Relaxed structures: Ga2TeSe

Sheets with different numbers of layers were taken from layered Ga2TeSe, stacked as in the bulk. Each sheet stands free in vacuum, and its atoms and in-plane lattice relaxed.

Ga2TeSe (Cm), relaxed in r2SCAN+D3(BJ) (VASP):
{"group": "Cm", "cell": {"a": 17.042, "b": 3.934, "c": 10.208, "beta": 105.38}, "sites": [["Ga", "2a", 0.07, 0.5, 0.0844], ["Ga", "2a", 0.1381, 0, 0.4288], ["Ga", "2a", 0.24, 0, 0.3031], ["Ga", "2a", 0.2561, 0.5, 0.6963], ["Ga", "2a", 0.3578, 0.5, 0.5696], ["Ga", "2a", 0.4411, 0, 0.9122], ["Se", "2a", 0.1577, 0, 0.0658], ["Se", "2a", 0.1636, 0, 0.6761], ["Se", "2a", 0.3321, 0.5, 0.3223], ["Te", "2a", 0.0364, 0.5, 0.3283], ["Te", "2a", 0.3456, 0.5, 0.952], ["Te", "2a", 0.4613, 0, 0.6612]]}

A sheet of Ga2TeSe (Cm), 1 layer, relaxed in r2SCAN+D3(BJ) (VASP):
12
Lattice="3.9324 0 0 -1.9662 11.3974 0 0 0 18.1748" pbc="T T F"
Se 0 6.193 6.554
Te 1.966 2.646 7.21
Te 1.966 9.726 7.203
Ga 1.966 7.137 7.771
Ga 0 4.224 8
Ga 0 10.264 8.901
Ga 1.966 1.211 9.496
Ga 1.966 7.123 10.199
Ga 0 4.222 10.42
Se 0 1.823 10.921
Te 0 8.671 11.054
Se 1.966 5.145 11.644

A sheet of Ga2TeSe (Cm), 1 layer, relaxed in PBE+D3(BJ) (GPAW):
12
Lattice="3.9485 0 0 -1.9742 11.4244 0 0 0 18.1748" pbc="T T F"
Se 0 6.207 6.496
Te 1.974 2.648 7.2
Te 1.974 9.754 7.173
Ga 1.974 7.151 7.747
Ga 0 4.245 7.997
Ga 0 10.279 8.894
Ga 1.974 1.219 9.5
Ga 1.974 7.13 10.2
Ga 0 4.241 10.442
Se 0 1.818 10.958
Te 0 8.694 11.064
Se 1.974 5.162 11.7

A sheet of Ga2TeSe (Cm), 2 layers, relaxed in r2SCAN+D3(BJ) (VASP):
24
Lattice="3.9355 0 0 -1.9677 11.4062 0 0 0 25.3131" pbc="T T F"
Se 0 6.19 6.431
Te 1.968 2.642 7.104
Te 1.968 9.738 7.072
Ga 1.968 7.145 7.638
Ga 0 4.224 7.885
Ga 0 10.273 8.769
Ga 1.968 1.206 9.391
Ga 1.968 7.126 10.062
Ga 0 4.218 10.302
Se 0 1.82 10.819
Te 0 8.673 10.91
Se 1.968 5.153 11.509
Se 1.968 10.52 13.817
Te 1.968 2.632 14.464
Te 0 6.957 14.483
Ga 1.968 0.048 15.037
Ga 1.968 8.543 15.254
Ga 0 3.177 16.159
Ga 0 5.521 16.765
Ga 1.968 0.034 17.464
Ga 1.968 8.536 17.672
Se 1.968 6.138 18.184
Te 0 1.583 18.314
Se 0 9.456 18.897

A sheet of Ga2TeSe (Cm), 2 layers, relaxed in PBE+D3(BJ) (GPAW):
24
Lattice="3.9547 0 0 -1.9774 11.4389 0 0 0 25.3131" pbc="T T F"
Se 0 6.207 6.467
Te 1.977 9.774 7.136
Te 1.977 2.647 7.193
Ga 1.977 7.165 7.704
Ga 0 4.25 7.975
Ga 0 10.295 8.856
Ga 1.977 1.216 9.494
Ga 1.977 7.135 10.154
Ga 0 4.242 10.419
Se 0 1.82 10.953
Te 0 8.696 11.01
Se 1.977 5.175 11.658
Se 1.977 10.55 13.663
Te 1.977 2.64 14.341
Te 0 6.978 14.384
Ga 1.977 0.043 14.915
Ga 1.977 8.583 15.159
Ga 0 3.174 16.057
Ga 0 5.539 16.677
Ga 1.977 0.021 17.366
Ga 1.977 8.565 17.605
Se 1.977 6.143 18.129
Te 0 1.584 18.227
Se 0 9.486 18.859
